Magnetic moments of Y12Co5Bi (Immm)

The starting structure is Materials Project mp-1207809.

Method
VASP relaxed the atoms and the lattice in PBE, with PBE PAW potentials (Co, Y_sv, Bi), a 520 eV cutoff, Gaussian smearing of 0.1 eV and 4×4×4 k-points along the computed cell's own vectors. The spins are collinear and spin–orbit coupling is left out, so no moment has an orbital part. An atom's moment is the part within a sphere round it, so the atoms' moments needn't add up to the cell's. In a test, a search of spin orders like the one below ended with antiparallel spins for three in four known antiferromagnets, and with parallel ones for seven in eight ferromagnets.

Computing times, on virtual CPUs of a shared Intel Xeon server
Method | k-points | Work | Runs | Total CPU time
PBE (VASP) | 4×4×4 | 1 cell of 18 atoms, relaxed | 5 | 8.7 h
A total includes any relaxation, mostly from another method's geometry, and further runs for band edges, spin states, other properties or references, whose cells and meshes can differ.

The PBE formation energy is against the pure elements, each relaxed by the same method, and has no fitted corrections. In a test on known compounds, such values lay typically 0.05 eV per atom from measured enthalpies, and over 0.18 in one case of ten. It doesn't show whether the crystal is stable against other compounds.

Structure
The crystal is orthorhombic (Immm). Its 18-atom cell in fractional coordinates:
a, b, c = 8.35, 8.35, 8.35 Å; α, β, γ = 110.89°, 110.48°, 107.07°
Co 0.6201 0 0.6201
Co 0.3799 0 0.3799
Co 0.8895 0.3895 0.5
Co 0.1105 0.6105 0.5
Co 0 0 0
Y 0.8164 0.2903 0.1067
Y 0.1836 0.7097 0.8933
Y 0.1836 0.2903 0.474
Y 0.8164 0.7097 0.526
Y 0.3115 0.62 0.3086
Y 0.6885 0.38 0.6914
Y 0.3115 0.0029 0.6914
Y 0.6885 0.9971 0.3086
Y 0.0099 0.2044 0.8055
Y 0.9901 0.7956 0.1945
Y 0.3989 0.2044 0.1945
Y 0.6011 0.7956 0.8055
Bi 0.5 0.5 0

Spin moments in μB, in the same order of atoms:
PBE: 0.08 0.08 0.00 0.00 0.18 0.00 0.00 0.00 0.00 −0.01 −0.01 −0.01 −0.01 −0.02 −0.02 −0.02 −0.02 0.00

Results
Net spin moment of the 18-atom cell: PBE gives 0.17 μB
Formation energy: PBE gives −0.282 eV/atom
Volume: PBE gives 24.87 Å³ per atom

In PBE the state given has parallel spins, and no gap or one of under 0.1 eV. Its spins started with sizes of 2.5 μB on Co. The crystal was first relaxed from a start with parallel spins, and two other patterns of signs were then tried at that geometry. The first state is the one given. The nearest other had no atom with a moment of 0.1 μB or more, with a net moment of 0.02 μB for this cell, and lay within 1 meV per atom of Co of it, above or below. So small a difference leaves the true order open. The relaxation kept the symmetry of the atoms and their starting spins. Any distortions of under 0.02 Å were then averaged out.